Ni3Ga2Se2 (R-3m)

Ni3Ga2Se2 was derived from Ni3In2Se2 (R-3m) by replacing In by Ga.

VASP relaxed the cell in r2SCAN, with PBE PAW potentials (Ni, Ga_d, Se), a 450 eV cutoff, Gaussian smearing of 0.1 eV. A copy was also relaxed with PBEsol (GPAW) and the machine-learned potential PET-OMat-S.

Computing times, on virtual CPUs of a shared Intel Xeon server
Method | k-points | One run
r2SCAN (VASP) | 9×9×9 | not given
PBEsol (GPAW) | 9×9×9 | 2.2 min on 4 CPUs
PET-OMat-S | n/a | under 1 s on 1 CPU
PBEsol+DMFT (w2dynamics) | 8×8×8 | not given
One run is the wall time to compute the 7-atom cell from scratch, at fixed geometry with those k-points, plus any analysis of its bands, orbitals and charges, which differs between methods. DMFT's k-points and times are for primitive cells, which can have fewer atoms, and one run covers its bands and all the iterations of its loop.

The properties listed below are for a state with no moment on Ni. Optical values are for the mean permittivity over polarisations, from direct transitions, broadened by 0.1 eV or more, and lack excitons, local fields and phonons. They have a k-mesh of their own (14×14×14), which can leave them a few per cent off. Free electrons have Gaussian fillings of 0.2 eV here, and an assumed damping of 0.1 eV. In tests on known metals, the reflectance of orange or red light was typically 5 points off, but up to 30 in coloured ones such as copper and gold. In tests on known crystals, the index and extinction at 193 nm were typically 0.1 off, and at times 0.6. The density of states is a broadened average over interpolated bands, and can be 20% or more from the value at the Fermi level itself.

The crystal is trigonal (R-3m). Its primitive cell in extended XYZ format, in Å:
7
Lattice="-2.5923 1.4966 4.5783 0 -2.9933 4.5783 2.5923 1.4966 4.5783" pbc="T T T"
Ni 1.296 0.748 2.289
Ni -1.296 0.748 2.289
Ni 0 -1.497 2.289
Se 0 0 3.987
Se 0 0 9.748
Ga 0 0 0
Ga 0 0 6.867

At 0 K, PET-OMat-S finds it unstable, with imaginary vibration in a supercell of 56 atoms (down to 48i cm⁻¹).

Property | r2SCAN | PBEsol | PET-OMat-S
Formation energy (eV/atom) | −0.278 | −0.334 | −0.293
Volume per atom (Å³) | 15.22 | 14.74 | 15.70
Reflectance at 589 nm (%) | 44.9 | 48.0 | n/a
Refractive index at 589 nm | 3.09 | 3.20 | n/a
Extinction coefficient at 193 nm | 2.46 | 2.41 | n/a
Bulk modulus (GPa) | n/a | n/a | 79
Density of states at E_F (states/eV per atom) | 0.51 | 0.48 | n/a

It has no band gap in r2SCAN, and the states at the Fermi level are mainly Ni d. Dynamical mean-field theory (PBEsol+DMFT in w2dynamics; U = 8.5 eV and J = 0.93 eV on Ni d; a static U of 3 eV on Se p) describes the paramagnet at 600 K. Such results depend on U and J, and some true Mott insulators stay metals. The paramagnet is a Fermi liquid. It has a mass enhancement of 1.3 and no large unscreened d moment.